Relaxed structures from a DFT study of Si on Te's site in GeTe (R3m)

They can include metastable forms and reference structures, such as a clean host or a free molecule. Learned potentials proposed many of the starting structures, and made any amorphous part.

A periodic cell (Ge25SiTe24, charge -2), relaxed in r2SCAN+rVV10:
50
Lattice="0 0 -10.8076 10.4285 6.0209 -3.6025 0 -12.0418 -3.6025" pbc="T T T"
Te 8.386 -7.197 -16.561
Ge 10.405 -1.161 -14.447
Ge 8.528 -4.967 -14.237
Te 2.102 -6.018 -12.966
Te 4.16 -2.386 -12.988
Te 6.284 1.226 -12.976
Te 0.021 -9.635 -12.945
Te 6.274 -6.034 -12.915
Te 8.366 -2.404 -12.939
Ge 8.682 -7.027 -11.152
Ge 2.064 -3.586 -10.869
Ge 6.195 -3.6 -10.934
Ge 4.129 -0.029 -10.87
Ge 8.351 -0.012 -10.863
Ge 6.196 3.577 -10.86
Ge 4.17 -7.283 -10.835
Ge 10.39 3.85 -10.634
Te 4.178 -4.798 -9.375
Te 8.359 -4.812 -9.4
Te 6.265 -1.188 -9.363
Te 4.172 2.407 -9.358
Te 2.066 -8.438 -9.324
Te 6.254 -8.43 -9.319
Te 0.019 -4.771 -9.331
Te 2.096 -1.185 -9.341
Te 8.34 2.431 -9.313
Ge 0.002 -9.878 -7.414
Ge 2.029 -6.027 -7.262
Ge 6.275 -6.041 -7.262
Ge 8.352 -2.44 -7.262
Ge 10.409 1.143 -7.333
Ge 4.2 -2.451 -7.245
Ge 6.21 1.231 -7.232
Ge 1.827 1.054 -7.025
Te 0.014 -7.246 -5.78
Te 4.203 -7.211 -5.77
Te 8.362 0.003 -5.77
Te 2.101 -3.593 -5.738
Te 6.304 -3.621 -5.724
Te 4.155 -0.012 -5.724
Si 0.001 0.001 -5.599
Ge 1.873 -1.08 -3.812
Ge 4.274 2.466 -3.787
Ge 2.042 -8.451 -3.663
Ge 4.163 -4.807 -3.66
Ge 6.223 -1.25 -3.662
Ge 8.335 2.435 -3.66
Te 0.009 -2.395 -2.197
Te 2.107 1.215 -2.182
Ge 0.014 0.006 -0.128

A periodic cell (Ge25SiTe24), relaxed in r2SCAN+rVV10:
50
Lattice="0 0 -10.8076 10.4285 6.0209 -3.6025 0 -12.0418 -3.6025" pbc="T T T"
Ge 10.416 -1.163 -14.45
Ge 8.508 -4.971 -14.179
Te 0.011 -9.645 -12.961
Te 2.089 -6.018 -12.963
Te 6.252 -6.021 -12.954
Te 4.134 -2.377 -13.009
Te 6.252 1.206 -12.981
Te 8.369 -2.408 -12.923
Te 8.348 4.82 -12.897
Ge 10.35 -3.974 -11.062
Ge 6.177 -3.563 -10.969
Ge 6.379 3.682 -10.982
Ge 4.147 -7.195 -10.851
Ge 2.084 -3.625 -10.861
Ge 4.131 -0.069 -10.882
Ge 8.345 -0.038 -10.855
Ge 10.378 3.835 -10.578
Te 2.109 -8.412 -9.378
Te 4.182 -4.789 -9.374
Te 8.311 -4.818 -9.375
Te 2.086 -1.195 -9.357
Te 6.262 -1.203 -9.358
Te 4.141 2.388 -9.355
Te 8.34 2.405 -9.352
Te 0.02 -4.782 -9.332
Si 9.966 5.754 -8.888
Ge 2.354 1.355 -7.498
Ge 2.012 -6.003 -7.252
Ge 8.33 -2.41 -7.254
Ge 6.275 1.166 -7.251
Ge 6.258 -6.036 -7.22
Ge 4.202 -2.443 -7.247
Ge 8.355 4.824 -7.148
Te 0.007 -7.274 -5.803
Te 4.173 -7.235 -5.777
Te 4.203 0.009 -5.777
Te 8.371 -0.004 -5.768
Te 10.413 3.584 -5.776
Te 2.098 -3.591 -5.72
Te 6.294 -3.619 -5.728
Te 6.241 3.601 -5.723
Ge 1.731 -1.087 -3.859
Ge 0 -4.912 -3.763
Ge 2.008 -8.432 -3.68
Ge 4.139 -4.797 -3.652
Ge 6.237 -1.283 -3.651
Ge 4.142 2.388 -3.67
Ge 8.336 2.416 -3.617
Te 2.048 1.183 -2.154
Ge 0.05 0.025 -0.102

A periodic cell (Ge50SiTe49, charge -2), relaxed in r2SCAN+rVV10:
100
Lattice="10.4285 -6.0209 -7.205 0 12.0418 -7.205 10.4285 6.0209 7.205" pbc="T T T"
Ge 10.427 3.834 -10.598
Ge 8.596 7.03 -10.622
Ge 12.257 7.024 -10.61
Te 10.427 -1.131 -9.36
Te 6.265 6.078 -9.358
Te 14.578 6.083 -9.358
Te 4.166 9.685 -9.376
Te 8.358 9.671 -9.365
Te 12.488 9.667 -9.366
Te 16.68 9.681 -9.377
Te 8.336 2.494 -9.328
Te 12.513 2.494 -9.334
Si 10.414 6.03 -9.185
Ge 8.653 4.911 -7.456
Ge 10.44 8.056 -7.501
Ge 12.358 4.837 -7.358
Ge 6.269 8.349 -7.256
Ge 14.598 8.351 -7.252
Ge 10.431 1.145 -7.238
Ge 6.269 1.21 -7.22
Ge 4.232 4.747 -7.226
Ge 4.16 11.976 -7.227
Ge 8.373 11.954 -7.247
Ge 12.49 11.96 -7.243
Ge 16.701 11.976 -7.219
Te 8.336 0.07 -5.754
Te 12.511 0.061 -5.763
Te 6.297 3.701 -5.779
Te 10.435 3.687 -5.769
Te 14.555 3.7 -5.794
Te 4.174 7.293 -5.763
Te 8.365 7.277 -5.817
Te 12.493 7.274 -5.809
Te 16.679 7.288 -5.765
Te 2.068 10.89 -5.755
Te 6.252 10.89 -5.772
Te 10.423 10.874 -5.778
Te 14.597 10.891 -5.763
Te 10.424 -3.583 -5.724
Te 18.781 10.891 -5.748
Ge 10.431 13.117 -3.755
Ge 6.264 -1.298 -3.651
Ge 14.597 -1.3 -3.654
Ge 4.228 2.392 -3.716
Ge 16.671 2.378 -3.677
Ge 6.255 5.946 -3.674
Ge 10.426 5.996 -3.654
Ge 14.607 5.957 -3.664
Ge 6.231 13.175 -3.661
Ge 14.632 13.176 -3.661
Ge 10.432 -1.279 -3.644
Ge 8.33 2.367 -3.647
Ge 12.531 2.361 -3.645
Ge 2.078 5.986 -3.639
Ge 18.785 5.992 -3.637
Ge 4.17 9.585 -3.616
Ge 8.345 9.588 -3.636
Ge 12.51 9.589 -3.63
Ge 16.693 9.583 -3.61
Te 2.098 1.279 -2.184
Te 6.257 1.274 -2.178
Te 10.424 1.275 -2.161
Te 14.599 1.27 -2.173
Te 18.752 1.275 -2.172
Te 4.168 4.893 -2.18
Te 8.342 4.899 -2.177
Te 12.502 4.895 -2.177
Te 16.684 4.897 -2.173
Te 6.25 8.488 -2.156
Te 10.418 8.502 -2.151
Te 14.595 8.494 -2.152
Te 8.339 12.093 -2.209
Te 12.504 12.095 -2.205
Te 10.422 15.705 -2.177
Ge 6.23 3.547 -0.069
Ge 10.426 3.545 -0.063
Ge 14.626 3.547 -0.063
Ge 10.432 17.975 -0.067
Ge 2.067 3.525 -0.019
Ge 18.79 3.534 -0.009
Ge 4.166 7.21 -0.031
Ge 8.334 7.191 -0.024
Ge 12.518 7.19 -0.024
Ge 6.213 10.774 -0.043
Ge 10.427 10.858 -0.018
Ge 8.355 14.414 -0.019
Ge 12.51 14.414 -0.021
Te 4.172 2.463 1.437
Te 8.326 2.474 1.415
Te 12.514 2.473 1.42
Te 16.673 2.468 1.445
Te 6.243 6.091 1.442
Te 10.419 6.093 1.44
Te 14.6 6.094 1.445
Te 8.33 9.723 1.438
Te 12.503 9.723 1.445
Te 10.427 13.335 1.458
Ge 8.351 4.758 3.556
Ge 12.51 4.767 3.563
Ge 10.433 8.365 3.56

A periodic cell (Ge50SiTe49, charge -2), relaxed in r2SCAN+rVV10:
100
Lattice="10.4285 -6.0209 -7.205 0 12.0418 -7.205 10.4285 6.0209 7.205" pbc="T T T"
Ge 10.427 3.916 -10.617
Ge 8.586 7.099 -10.635
Ge 12.258 7.096 -10.62
Te 10.426 -1.185 -9.379
Te 8.349 2.435 -9.359
Te 12.503 2.434 -9.364
Te 6.274 6.025 -9.361
Te 14.574 6.025 -9.365
Te 4.174 9.633 -9.386
Te 8.354 9.627 -9.358
Te 12.494 9.627 -9.354
Te 16.679 9.631 -9.385
Si 10.409 6.034 -9.21
Ge 10.436 8.039 -7.505
Ge 8.605 4.952 -7.428
Ge 12.391 4.885 -7.34
Ge 10.43 1.205 -7.242
Ge 6.259 1.253 -7.224
Ge 4.214 4.809 -7.228
Ge 6.26 8.429 -7.246
Ge 14.602 8.431 -7.245
Ge 8.381 12.018 -7.22
Ge 12.473 12.026 -7.217
Te 8.345 0.007 -5.777
Te 12.511 0.001 -5.777
Te 6.291 3.64 -5.789
Te 10.437 3.619 -5.796
Te 14.566 3.637 -5.8
Te 4.171 7.233 -5.78
Te 8.354 7.217 -5.817
Te 12.511 7.216 -5.806
Te 16.685 7.229 -5.781
Te 6.257 10.839 -5.773
Te 10.427 10.829 -5.763
Te 14.595 10.841 -5.772
Te 10.424 -3.624 -5.746
Te 2.071 10.848 -5.744
Te 18.783 10.855 -5.746
Ge 10.432 13.149 -3.753
Ge 4.219 2.435 -3.701
Ge 16.66 2.427 -3.667
Ge 6.256 6.008 -3.659
Ge 8.357 9.643 -3.654
Ge 6.274 -1.229 -3.643
Ge 10.423 -1.206 -3.615
Ge 14.582 -1.232 -3.639
Ge 8.329 2.41 -3.637
Ge 12.527 2.41 -3.632
Ge 2.077 6.047 -3.638
Ge 10.428 6.02 -3.646
Ge 14.605 6.015 -3.644
Ge 18.785 6.055 -3.637
Ge 4.165 9.642 -3.614
Ge 12.502 9.646 -3.647
Ge 16.689 9.642 -3.612
Ge 6.229 13.249 -3.64
Ge 14.629 13.246 -3.642
Te 2.099 1.221 -2.182
Te 6.256 1.205 -2.185
Te 10.428 1.218 -2.166
Te 14.595 1.202 -2.181
Te 18.758 1.219 -2.174
Te 4.175 4.824 -2.193
Te 8.337 4.823 -2.177
Te 12.518 4.825 -2.171
Te 16.687 4.825 -2.189
Te 6.262 8.429 -2.177
Te 10.429 8.424 -2.181
Te 14.59 8.428 -2.167
Te 8.34 12.04 -2.199
Te 12.512 12.041 -2.198
Te 10.425 15.643 -2.182
Ge 4.147 -0.001 -0.012
Ge 16.705 0 -0.013
Ge 2.068 3.591 -0.015
Ge 6.211 3.595 -0.037
Ge 10.424 3.616 -0.03
Ge 14.647 3.597 -0.038
Ge 18.783 3.599 -0.011
Ge 8.331 7.243 -0.023
Ge 12.518 7.243 -0.015
Ge 4.163 7.259 -0.037
Ge 6.227 10.837 -0.042
Ge 10.431 10.889 -0.04
Ge 8.352 14.486 -0.02
Ge 12.5 14.479 -0.019
Te 4.154 2.405 1.449
Te 8.327 2.417 1.431
Te 12.521 2.425 1.43
Te 6.243 6.025 1.428
Te 10.422 6.034 1.44
Te 14.6 6.021 1.431
Te 12.509 9.648 1.433
Te 8.337 9.655 1.428
Te 10.423 13.264 1.439
Te 16.698 2.4 1.452
Ge 8.353 4.819 3.576
Ge 12.5 4.828 3.579
Ge 10.434 8.43 3.573
Ge 10.434 6.005 7.144

A periodic cell (Ge25SiTe24), relaxed in HSE06:
50
Lattice="0 0 -10.8076 10.4285 6.0209 -3.6025 0 -12.0418 -3.6025" pbc="T T T"
Te 10.422 -3.612 -16.574
Ge 10.42 -1.166 -14.443
Ge 8.496 -4.973 -14.181
Te 4.144 -9.648 -12.959
Te 2.088 -6.022 -12.971
Te 6.265 -6.03 -12.953
Te 4.135 -2.383 -13.011
Te 6.245 1.207 -12.988
Te 8.373 -2.41 -12.925
Te 8.344 4.814 -12.91
Ge 10.357 -3.991 -11.061
Ge 6.176 -3.563 -10.965
Ge 6.397 3.691 -10.98
Ge 2.081 -3.635 -10.854
Ge 4.13 -0.07 -10.871
Ge 8.346 -0.03 -10.855
Ge 4.151 -7.186 -10.849
Ge 10.371 3.821 -10.579
Te 2.124 -8.407 -9.386
Te 4.188 -4.788 -9.379
Te 8.319 -4.817 -9.384
Te 2.081 -1.209 -9.371
Te 6.262 -1.205 -9.368
Te 6.242 -8.436 -9.343
Te 0.011 -4.789 -9.344
Te 8.341 2.42 -9.349
Si 9.918 5.725 -8.874
Ge 2.359 1.362 -7.496
Ge 8.325 -2.408 -7.253
Ge 2.01 -5.992 -7.247
Ge 6.255 -6.035 -7.213
Ge 4.2 -2.44 -7.24
Ge 6.284 1.167 -7.245
Ge 8.352 4.822 -7.099
Te 0.005 -7.272 -5.808
Te 4.166 -7.241 -5.784
Te 4.21 0.019 -5.787
Te 8.382 -0.007 -5.777
Te 10.416 3.592 -5.781
Te 2.1 -3.586 -5.722
Te 6.289 -3.617 -5.739
Ge 1.724 -1.078 -3.858
Ge 0.007 -4.913 -3.76
Ge 0.055 -12.007 -3.693
Ge 2.002 -8.435 -3.667
Ge 4.146 -4.799 -3.651
Ge 4.146 2.39 -3.667
Ge 6.245 -1.283 -3.644
Ge 8.33 2.41 -3.613
Te 2.055 1.184 -2.159

A periodic cell (Ge25SiTe24, charge -2), relaxed in HSE06:
50
Lattice="0 0 -10.8076 10.4285 6.0209 -3.6025 0 -12.0418 -3.6025" pbc="T T T"
Ge 10.407 -1.161 -14.439
Ge 8.525 -4.966 -14.232
Te 4.175 -9.627 -12.97
Te 2.099 -6.021 -12.976
Te 4.156 -2.385 -12.994
Te 6.281 1.225 -12.984
Te 8.386 4.841 -12.966
Te 0.013 -9.632 -12.949
Te 6.269 -6.036 -12.922
Te 8.365 -2.405 -12.948
Ge 2.068 -3.593 -10.859
Ge 6.199 -3.6 -10.931
Ge 4.133 -0.025 -10.855
Ge 8.354 -0.011 -10.857
Ge 6.205 3.582 -10.852
Ge 4.17 -7.285 -10.83
Ge 1.844 -10.975 -10.629
Ge 10.389 3.844 -10.63
Te 4.183 -4.805 -9.38
Te 8.354 -4.817 -9.404
Te 6.267 -1.194 -9.372
Te 2.064 -8.437 -9.327
Te 6.25 -8.429 -9.325
Te 0.015 -4.772 -9.339
Te 2.089 -1.19 -9.349
Te 8.336 2.428 -9.318
Ge 8.701 5.024 -7.549
Ge -0.001 -9.887 -7.407
Ge 2.029 -6.023 -7.258
Ge 8.354 -2.437 -7.257
Ge 10.412 1.148 -7.328
Ge 6.273 -6.041 -7.248
Ge 4.198 -2.452 -7.236
Ge 6.206 1.235 -7.227
Te 0.011 -7.248 -5.79
Te 4.199 -7.216 -5.779
Te 8.361 0.001 -5.779
Te 2.098 -3.591 -5.744
Te 6.305 -3.618 -5.735
Te 4.152 -0.015 -5.727
Si 0.008 0.004 -5.611
Ge 1.869 -1.08 -3.802
Ge 4.276 2.466 -3.783
Ge 0.011 -12.03 -3.72
Ge 2.042 -8.452 -3.651
Ge 4.166 -4.801 -3.653
Ge 6.226 -1.25 -3.656
Ge 8.332 2.431 -3.649
Te 0.006 -2.396 -2.197
Te 2.102 1.213 -2.187

A periodic cell (Ge25SiTe24, charge -1, net moment 1 μB), relaxed in HSE06:
50
Lattice="0 0 -10.8076 10.4285 6.0209 -3.6025 0 -12.0418 -3.6025" pbc="T T T"
Ge 10.399 -1.162 -14.439
Ge 8.509 -4.953 -14.217
Te 4.179 -9.627 -12.961
Te 2.106 -6.018 -12.972
Te 4.154 -2.376 -13.001
Te 8.36 -2.398 -12.95
Te 6.276 1.228 -12.97
Te 8.384 4.84 -12.956
Te 0.028 -9.633 -12.949
Te 6.267 -6.028 -12.918
Ge 10.416 -3.856 -11.012
Ge 4.199 -7.271 -10.852
Ge 6.203 -3.591 -10.944
Ge 4.145 -0.016 -10.859
Ge 6.215 3.588 -10.858
Ge 2.067 -3.6 -10.848
Ge 8.354 -0.016 -10.847
Ge 10.393 3.826 -10.615
Te 2.088 -8.435 -9.365
Te 4.192 -4.798 -9.395
Te 8.363 -4.807 -9.433
Te 6.27 -1.188 -9.368
Te 6.271 -8.419 -9.347
Te 0.02 -4.778 -9.323
Te 2.099 -1.18 -9.348
Te 8.341 2.424 -9.315
Si 10.416 6.014 -9.204
Ge 8.649 4.994 -7.516
Ge 2.023 -6.04 -7.256
Ge 10.42 1.147 -7.342
Ge 6.261 -6.053 -7.232
Ge 4.193 -2.456 -7.234
Ge 8.345 -2.433 -7.245
Ge 6.232 1.251 -7.25
Ge 1.822 1.052 -6.998
Te 0.018 -7.256 -5.796
Te 4.2 -7.22 -5.765
Te 4.167 0.005 -5.763
Te 8.37 0.009 -5.792
Te 2.102 -3.601 -5.746
Te 6.301 -3.613 -5.72
Ge 1.868 -1.093 -3.807
Ge 4.244 2.449 -3.758
Ge 0.001 -12.039 -3.716
Ge 2.057 -8.445 -3.655
Ge 6.208 -1.248 -3.654
Ge 4.162 -4.798 -3.644
Ge 8.317 2.427 -3.631
Te 0.018 -2.394 -2.227
Te 2.097 1.21 -2.201

A periodic cell (Ge25SiTe24), relaxed in DD-RSH-CAM:
50
Lattice="0 0 -10.8076 10.4285 6.0209 -3.6025 0 -12.0418 -3.6025" pbc="T T T"
Te 10.421 -3.615 -16.559
Ge 10.422 -1.164 -14.456
Ge 8.5 -4.97 -14.193
Te 2.089 -6.022 -12.954
Te 4.127 -2.377 -13.002
Te 6.245 1.207 -12.977
Te 6.257 -6.033 -12.938
Te 8.372 -2.408 -12.915
Te 8.355 4.821 -12.902
Ge 10.358 -3.981 -11.071
Ge 6.176 -3.562 -10.98
Ge 6.393 3.689 -11.004
Ge 4.147 -7.191 -10.854
Ge 2.084 -3.633 -10.865
Ge 4.129 -0.068 -10.88
Ge 8.342 -0.03 -10.867
Ge 10.375 3.823 -10.591
Te 2.112 -8.416 -9.366
Te 4.19 -4.789 -9.364
Te 8.316 -4.812 -9.37
Te 2.078 -1.209 -9.356
Te 6.263 -1.204 -9.351
Te 6.237 -8.439 -9.319
Te 0.012 -4.78 -9.328
Te 4.157 2.401 -9.344
Te 8.335 2.415 -9.334
Si 9.949 5.743 -8.88
Ge 2.334 1.347 -7.504
Ge 2.011 -5.996 -7.264
Ge 4.204 -2.44 -7.253
Ge 8.327 -2.406 -7.264
Ge 6.278 1.165 -7.25
Ge 6.257 -6.034 -7.227
Ge 8.353 4.823 -7.132
Te 0.006 -7.282 -5.799
Te 4.165 -7.241 -5.772
Te 4.196 0.014 -5.767
Te 8.382 -0.004 -5.762
Te 10.419 3.587 -5.768
Te 2.101 -3.588 -5.712
Te 6.297 -3.62 -5.724
Ge 1.732 -1.083 -3.868
Ge 0.007 -4.913 -3.774
Ge 0.057 -12.006 -3.715
Ge 2.004 -8.437 -3.676
Ge 4.144 -4.802 -3.663
Ge 6.243 -1.28 -3.662
Ge 4.142 2.388 -3.682
Ge 8.332 2.41 -3.627
Te 2.057 1.185 -2.142

A periodic cell (Ge25SiTe24, charge -2), relaxed in DD-RSH-CAM:
50
Lattice="0 0 -10.8076 10.4285 6.0209 -3.6025 0 -12.0418 -3.6025" pbc="T T T"
Te 8.382 -7.198 -16.556
Ge 6.195 -8.463 -14.47
Ge 10.406 -1.16 -14.457
Ge 8.526 -4.967 -14.241
Te 2.101 -6.016 -12.959
Te 4.159 -2.386 -12.979
Te 6.28 1.223 -12.97
Te 0.021 -9.638 -12.94
Te 6.27 -6.037 -12.908
Te 8.368 -2.404 -12.933
Si 10.427 -6.02 -12.797
Ge 2.064 -3.585 -10.875
Ge 6.195 -3.601 -10.942
Ge 4.129 -0.027 -10.878
Ge 8.353 -0.013 -10.871
Ge 4.171 -7.279 -10.84
Ge 10.392 3.851 -10.64
Te 4.174 -4.796 -9.367
Te 8.358 -4.81 -9.394
Te 6.264 -1.189 -9.361
Te 4.171 2.404 -9.351
Te 2.065 -8.437 -9.32
Te 0.018 -4.773 -9.324
Te 2.097 -1.185 -9.336
Te 8.335 2.43 -9.31
Ge 8.685 5.013 -7.555
Ge 0.005 -9.878 -7.423
Ge 2.029 -6.027 -7.268
Ge 6.273 -6.04 -7.269
Ge 4.2 -2.447 -7.251
Ge 8.353 -2.433 -7.268
Ge 10.407 1.14 -7.34
Ge 6.212 1.231 -7.239
Ge 1.829 1.053 -7.03
Te 0.012 -7.249 -5.774
Te 4.202 -7.212 -5.762
Te 8.357 0.003 -5.759
Te 2.102 -3.595 -5.73
Te 6.301 -3.62 -5.72
Te 4.155 -0.012 -5.715
Te 6.253 3.61 -5.711
Ge 1.877 -1.08 -3.818
Ge 4.277 2.469 -3.793
Ge 2.046 -8.449 -3.666
Ge 4.166 -4.804 -3.662
Ge 6.226 -1.251 -3.666
Ge 8.335 2.433 -3.664
Te 0.013 -2.399 -2.192
Te 2.106 1.215 -2.178
Ge 0.017 0.005 -0.138

A periodic cell (Ge25SiTe24, charge -1, net moment 1 μB), relaxed in DD-RSH-CAM:
50
Lattice="0 0 -10.8076 10.4285 6.0209 -3.6025 0 -12.0418 -3.6025" pbc="T T T"
Te 8.381 -7.2 -16.549
Ge 10.4 -1.153 -14.452
Ge 8.513 -4.95 -14.225
Te 2.111 -6.017 -12.957
Te 4.145 -2.369 -12.992
Te 6.269 1.225 -12.957
Te 0.02 -9.634 -12.933
Te 6.265 -6.03 -12.903
Te 8.363 -2.395 -12.94
Ge 10.416 -3.859 -11.029
Ge 6.2 -3.588 -10.954
Ge 4.196 -7.27 -10.862
Ge 2.061 -3.6 -10.859
Ge 4.136 -0.018 -10.869
Ge 8.352 -0.019 -10.862
Ge 6.219 3.591 -10.88
Ge 10.396 3.828 -10.623
Te 2.088 -8.434 -9.357
Te 4.19 -4.798 -9.381
Te 8.36 -4.806 -9.415
Te 6.271 -1.181 -9.352
Te 4.187 2.416 -9.358
Te 6.284 -8.412 -9.324
Te 0.016 -4.772 -9.306
Te 2.097 -1.188 -9.331
Te 8.336 2.421 -9.3
Si 10.42 6.017 -9.202
Ge 8.65 4.995 -7.54
Ge 10.42 1.143 -7.353
Ge 2.027 -6.044 -7.27
Ge 8.34 -2.435 -7.254
Ge 6.231 1.246 -7.259
Ge 6.256 -6.05 -7.24
Ge 4.202 -2.459 -7.246
Ge 1.819 1.048 -7.017
Te 0.02 -7.267 -5.787
Te 4.195 -7.224 -5.75
Te 4.17 0.003 -5.753
Te 8.367 0.012 -5.779
Te 2.106 -3.603 -5.737
Te 6.304 -3.621 -5.7
Ge 1.865 -1.09 -3.823
Ge 4.255 2.456 -3.781
Ge 2.053 -8.451 -3.662
Ge 4.161 -4.8 -3.659
Ge 6.209 -1.245 -3.666
Ge 8.318 2.424 -3.638
Te 0.015 -2.397 -2.213
Te 2.108 1.218 -2.187
Ge 0.009 0.003 -0.127
